Relaxed structures: In4Ga2P3Sb3

In In4Ga2P3Sb3, every Sb atom was replaced by As or Bi. Each began in the structure of In4Ga2P3Sb3, and the atoms and the lattice relaxed within its symmetry.

In4Ga2P3Sb3 (Pmm2), relaxed in r2SCAN:
{"group": "Pmm2", "cell": {"a": 4.299, "b": 4.3, "c": 18.276}, "sites": [["Ga", "1d", 0.5, 0.5, 0.1796], ["Ga", "1d", 0.5, 0.5, 0.5052], ["In", "1a", 0, 0, 0.3601], ["In", "1a", 0, 0, 0.6496], ["In", "1a", 0, 0, 0.9988], ["In", "1d", 0.5, 0.5, 0.8067], ["P", "1b", 0, 0.5, 0.4388], ["P", "1b", 0, 0.5, 0.7281], ["P", "1c", 0.5, 0, 0.5712], ["Sb", "1b", 0, 0.5, 0.0956], ["Sb", "1c", 0.5, 0, 0.2633], ["Sb", "1c", 0.5, 0, 0.903]]}

In4Ga2P3Sb3 (Pmm2), relaxed in PBEsol:
{"group": "Pmm2", "cell": {"a": 4.281, "b": 4.282, "c": 18.178}, "sites": [["Ga", "1d", 0.5, 0.5, 0.4947], ["Ga", "1d", 0.5, 0.5, 0.8202], ["In", "1a", 0, 0, 0.0014], ["In", "1a", 0, 0, 0.3506], ["In", "1a", 0, 0, 0.6393], ["In", "1d", 0.5, 0.5, 0.1938], ["P", "1b", 0, 0.5, 0.4289], ["P", "1c", 0.5, 0, 0.2721], ["P", "1c", 0.5, 0, 0.5608], ["Sb", "1b", 0, 0.5, 0.0972], ["Sb", "1b", 0, 0.5, 0.7363], ["Sb", "1c", 0.5, 0, 0.9044]]}

In4Ga2P3Sb3 (Pmm2), relaxed in r2SCAN+D4:
{"group": "Pmm2", "cell": {"a": 4.282, "b": 4.285, "c": 18.202}, "sites": [["Ga", "1d", 0.5, 0.5, 0.1797], ["Ga", "1d", 0.5, 0.5, 0.5052], ["In", "1a", 0, 0, 0.3603], ["In", "1a", 0, 0, 0.6494], ["In", "1a", 0, 0, 0.9988], ["In", "1d", 0.5, 0.5, 0.8065], ["P", "1b", 0, 0.5, 0.439], ["P", "1b", 0, 0.5, 0.7279], ["P", "1c", 0.5, 0, 0.571], ["Sb", "1b", 0, 0.5, 0.0957], ["Sb", "1c", 0.5, 0, 0.2634], ["Sb", "1c", 0.5, 0, 0.9029]]}

In4Ga2P3Sb3 (Pmm2), relaxed in HISS:
{"group": "Pmm2", "cell": {"a": 4.266, "b": 4.269, "c": 18.154}, "sites": [["Ga", "1d", 0.5, 0.5, 0.1792], ["Ga", "1d", 0.5, 0.5, 0.5052], ["In", "1a", 0, 0, 0.3595], ["In", "1a", 0, 0, 0.6503], ["In", "1a", 0, 0, 0.9987], ["In", "1d", 0.5, 0.5, 0.8073], ["P", "1b", 0, 0.5, 0.4382], ["P", "1b", 0, 0.5, 0.7287], ["P", "1c", 0.5, 0, 0.5718], ["Sb", "1b", 0, 0.5, 0.0951], ["Sb", "1c", 0.5, 0, 0.263], ["Sb", "1c", 0.5, 0, 0.9032]]}

In4Ga2P3Sb3 (Pmm2), relaxed in HSE06:
{"group": "Pmm2", "cell": {"a": 4.296, "b": 4.298, "c": 18.267}, "sites": [["Ga", "1d", 0.5, 0.5, 0.1793], ["Ga", "1d", 0.5, 0.5, 0.5052], ["In", "1a", 0, 0, 0.3598], ["In", "1a", 0, 0, 0.6501], ["In", "1a", 0, 0, 0.9986], ["In", "1d", 0.5, 0.5, 0.8071], ["P", "1b", 0, 0.5, 0.4384], ["P", "1b", 0, 0.5, 0.7285], ["P", "1c", 0.5, 0, 0.5717], ["Sb", "1b", 0, 0.5, 0.0951], ["Sb", "1c", 0.5, 0, 0.2632], ["Sb", "1c", 0.5, 0, 0.9031]]}

In4Ga2P3As3 (Pmm2), relaxed in PBEsol:
{"group": "Pmm2", "cell": {"a": 4.12, "b": 4.12, "c": 17.582}, "sites": [["As", "1b", 0, 0.5, 0.0961], ["As", "1c", 0.5, 0, 0.2514], ["As", "1c", 0.5, 0, 0.9148], ["Ga", "1d", 0.5, 0.5, 0.1738], ["Ga", "1d", 0.5, 0.5, 0.499], ["In", "1a", 0, 0, 0.005], ["In", "1a", 0, 0, 0.3424], ["In", "1a", 0, 0, 0.6554], ["In", "1d", 0.5, 0.5, 0.8244], ["P", "1b", 0, 0.5, 0.4272], ["P", "1b", 0, 0.5, 0.7399], ["P", "1c", 0.5, 0, 0.5706]]}

In4Ga2P3As3 (Pmm2), relaxed in HSE06:
{"group": "Pmm2", "cell": {"a": 4.135, "b": 4.136, "c": 17.657}, "sites": [["As", "1b", 0, 0.5, 0.0957], ["As", "1c", 0.5, 0, 0.2513], ["As", "1c", 0.5, 0, 0.9148], ["Ga", "1d", 0.5, 0.5, 0.1736], ["Ga", "1d", 0.5, 0.5, 0.499], ["In", "1a", 0, 0, 0.0048], ["In", "1a", 0, 0, 0.342], ["In", "1a", 0, 0, 0.6559], ["In", "1d", 0.5, 0.5, 0.8247], ["P", "1b", 0, 0.5, 0.4268], ["P", "1b", 0, 0.5, 0.7402], ["P", "1c", 0.5, 0, 0.5711]]}

In4Ga2P3Bi3 (Pmm2), relaxed in PBEsol:
{"group": "Pmm2", "cell": {"a": 4.315, "b": 4.353, "c": 18.62}, "sites": [["Bi", "1b", 0, 0.5, 0.1025], ["Bi", "1b", 0, 0.5, 0.7297], ["Bi", "1c", 0.5, 0, 0.9039], ["Ga", "1d", 0.5, 0.5, 0.4919], ["Ga", "1d", 0.5, 0.5, 0.8169], ["In", "1a", 0, 0, 0.0051], ["In", "1a", 0, 0, 0.3548], ["In", "1a", 0, 0, 0.6301], ["In", "1d", 0.5, 0.5, 0.2035], ["P", "1b", 0, 0.5, 0.429], ["P", "1c", 0.5, 0, 0.2781], ["P", "1c", 0.5, 0, 0.5545]]}

In4Ga2P3Bi3 (Pmm2), relaxed in r2SCAN+D4:
{"group": "Pmm2", "cell": {"a": 4.338, "b": 4.345, "c": 18.59}, "sites": [["Bi", "1b", 0, 0.5, 0.1024], ["Bi", "1b", 0, 0.5, 0.7309], ["Bi", "1c", 0.5, 0, 0.9043], ["Ga", "1d", 0.5, 0.5, 0.4918], ["Ga", "1d", 0.5, 0.5, 0.8174], ["In", "1a", 0, 0, 0.0043], ["In", "1a", 0, 0, 0.3536], ["In", "1a", 0, 0, 0.6315], ["In", "1d", 0.5, 0.5, 0.2018], ["P", "1b", 0, 0.5, 0.4288], ["P", "1c", 0.5, 0, 0.2776], ["P", "1c", 0.5, 0, 0.5556]]}

In4Ga2P3Bi3 (Pmm2), relaxed in HISS:
{"group": "Pmm2", "cell": {"a": 4.322, "b": 4.324, "c": 18.505}, "sites": [["Bi", "1b", 0, 0.5, 0.1017], ["Bi", "1b", 0, 0.5, 0.732], ["Bi", "1c", 0.5, 0, 0.9051], ["Ga", "1d", 0.5, 0.5, 0.4922], ["Ga", "1d", 0.5, 0.5, 0.8183], ["In", "1a", 0, 0, 0.0041], ["In", "1a", 0, 0, 0.3522], ["In", "1a", 0, 0, 0.6332], ["In", "1d", 0.5, 0.5, 0.2001], ["P", "1b", 0, 0.5, 0.4279], ["P", "1c", 0.5, 0, 0.2761], ["P", "1c", 0.5, 0, 0.557]]}

In4Ga2P3Bi3 (Pmm2), relaxed in HSE06:
{"group": "Pmm2", "cell": {"a": 4.353, "b": 4.358, "c": 18.633}, "sites": [["Bi", "1b", 0, 0.5, 0.1019], ["Bi", "1b", 0, 0.5, 0.7316], ["Bi", "1c", 0.5, 0, 0.905], ["Ga", "1d", 0.5, 0.5, 0.4921], ["Ga", "1d", 0.5, 0.5, 0.8181], ["In", "1a", 0, 0, 0.0043], ["In", "1a", 0, 0, 0.3525], ["In", "1a", 0, 0, 0.6328], ["In", "1d", 0.5, 0.5, 0.2006], ["P", "1b", 0, 0.5, 0.428], ["P", "1c", 0.5, 0, 0.2765], ["P", "1c", 0.5, 0, 0.5566]]}

In4Ga2P3As3 (Pmm2), held on the lattice of In4Ga2P3Sb3, relaxed in r2SCAN:
{"group": "Pmm2", "cell": {"a": 4.301, "b": 4.302, "c": 18.262}, "sites": [["As", "1b", 0, 0.5, 0.0853], ["As", "1b", 0, 0.5, 0.7484], ["As", "1c", 0.5, 0, 0.9047], ["Ga", "1d", 0.5, 0.5, 0.5008], ["Ga", "1d", 0.5, 0.5, 0.8265], ["In", "1a", 0, 0, 0.3439], ["In", "1a", 0, 0, 0.6581], ["In", "1a", 0, 0, 0.9955], ["In", "1d", 0.5, 0.5, 0.1753], ["P", "1b", 0, 0.5, 0.4284], ["P", "1c", 0.5, 0, 0.2596], ["P", "1c", 0.5, 0, 0.5734]]}

In4Ga2P3As3 (Pmm2), held on the lattice of In4Ga2P3Sb3, relaxed in PBEsol:
{"group": "Pmm2", "cell": {"a": 4.278, "b": 4.288, "c": 18.177}, "sites": [["As", "1b", 0, 0.5, 0.0856], ["As", "1b", 0, 0.5, 0.7481], ["As", "1c", 0.5, 0, 0.9048], ["Ga", "1d", 0.5, 0.5, 0.5007], ["Ga", "1d", 0.5, 0.5, 0.8264], ["In", "1a", 0, 0, 0.3441], ["In", "1a", 0, 0, 0.6576], ["In", "1a", 0, 0, 0.9957], ["In", "1d", 0.5, 0.5, 0.1758], ["P", "1b", 0, 0.5, 0.4283], ["P", "1c", 0.5, 0, 0.2599], ["P", "1c", 0.5, 0, 0.5731]]}

In4Ga2P3As3 (Pmm2), held on the lattice of In4Ga2P3Sb3, relaxed in HSE06:
{"group": "Pmm2", "cell": {"a": 4.297, "b": 4.3, "c": 18.249}, "sites": [["As", "1b", 0, 0.5, 0.0947], ["As", "1c", 0.5, 0, 0.2518], ["As", "1c", 0.5, 0, 0.9144], ["Ga", "1d", 0.5, 0.5, 0.1733], ["Ga", "1d", 0.5, 0.5, 0.4994], ["In", "1a", 0, 0, 0.0042], ["In", "1a", 0, 0, 0.342], ["In", "1a", 0, 0, 0.6564], ["In", "1d", 0.5, 0.5, 0.8247], ["P", "1b", 0, 0.5, 0.4265], ["P", "1b", 0, 0.5, 0.7405], ["P", "1c", 0.5, 0, 0.5721]]}
